Ag5MnAsO6 (P-31c)

The starting structure is that of Ag5HgSbO6 (P-31c), with Hg replaced by Mn, and Sb replaced by As.

VASP relaxed the atoms and the lattice in PBE+U, with PBE PAW potentials (O, Mn_pv, As, Ag), a 520 eV cutoff, Gaussian smearing of 0.05 eV, U = 3.9 eV on Mn d and 5×5×2 k-points along the computed cell's own vectors. r2SCAN was run once at that geometry, with no U, from the same starting spins. The spins are collinear and spin–orbit coupling is left out, so no moment has an orbital part. An atom's moment is the part within a sphere round it, so the atoms' moments needn't add up to the cell's. In a test, such moments on V to Ni lay typically 0.2 to 0.4 μB from measured ordered moments. In a test, a search of spin orders like the one below ended with antiparallel spins for three in four known antiferromagnets, and with parallel ones for seven in eight ferromagnets.

Computing times, on virtual CPUs of a shared server
Method | k-points | Work | Runs | Total CPU time
PBE+U (VASP) | 5×5×2 | 1 cell of 26 atoms, relaxed | 4 | 2 h
r2SCAN (VASP) | 5×5×2 | 1 cell of 26 atoms, fixed geometry | 1 | 68 min
A total includes any relaxation, mostly from another method's geometry, and further runs for band edges, spin states, other properties or references, whose cells and meshes can differ.

In a metal, r2SCAN tends to overstate moments. The PBE+U formation energy is against the pure elements, each relaxed by the same method but with no U on Mn. It includes the fitted corrections of Wang et al. (2021) that the Materials Project uses: −0.687 eV for each O and −1.668 eV for each Mn. In a test on known compounds, such values lay typically 0.05 eV per atom from measured enthalpies, and over 0.18 in one case of ten. It doesn't show whether the crystal is stable against other compounds.

The crystal is trigonal (P-31c). Its 26-atom cell in fractional coordinates:
a, b, c = 5.712, 5.712, 12.366 Å; α, β, γ = 90°, 90°, 120°
O 0.5929 0.633 0.8356
O 0.04 0.4071 0.8356
O 0.367 0.96 0.8356
O 0.96 0.367 0.3356
O 0.4071 0.04 0.3356
O 0.633 0.5929 0.3356
O 0.4071 0.367 0.1644
O 0.96 0.5929 0.1644
O 0.633 0.04 0.1644
O 0.04 0.633 0.6644
O 0.5929 0.96 0.6644
O 0.367 0.4071 0.6644
Mn 0.6667 0.3333 0.75
Mn 0.3333 0.6667 0.25
As 0.3333 0.6667 0.75
As 0.6667 0.3333 0.25
Ag 0 0 0.8835
Ag 0 0 0.3835
Ag 0 0 0.1165
Ag 0 0 0.6165
Ag 0.5 0.5 0
Ag 0 0.5 0
Ag 0.5 0 0
Ag 0 0.5 0.5
Ag 0.5 0 0.5
Ag 0.5 0.5 0.5

Spin moments in μB, in the same order of atoms:
PBE+U: 0.01 0.01 0.01 0.01 0.01 0.01 0.01 0.01 0.01 0.01 0.01 0.01 4.59 4.59 0.02 0.02 0.01 0.01 0.01 0.01 0.01 0.01 0.01 0.01 0.01 0.01
r2SCAN: 0.02 0.02 0.02 0.02 0.02 0.02 0.02 0.02 0.02 0.02 0.02 0.02 4.44 4.44 0.02 0.02 0.01 0.01 0.01 0.01 0.01 0.01 0.01 0.01 0.01 0.01

Net spin moment of the 26-atom cell: PBE+U gives 9.94 μB, r2SCAN gives 9.74 μB
Formation energy: PBE+U gives −0.976 eV/atom
Volume: PBE+U gives 13.44 Å³ per atom

In PBE+U the state given has parallel spins, and no gap or one of under 0.1 eV. Its spins started with sizes of 5 μB on Mn. The crystal was first relaxed from a start with parallel spins, and one other pattern of signs was then tried at that geometry. The first state is the one given. The other had antiparallel spins that cancel, and lay 3 meV per atom of Mn above it. So small a difference leaves the true order open. The relaxation kept the symmetry of the atoms and their starting spins. Any distortions of under 0.02 Å were then averaged out.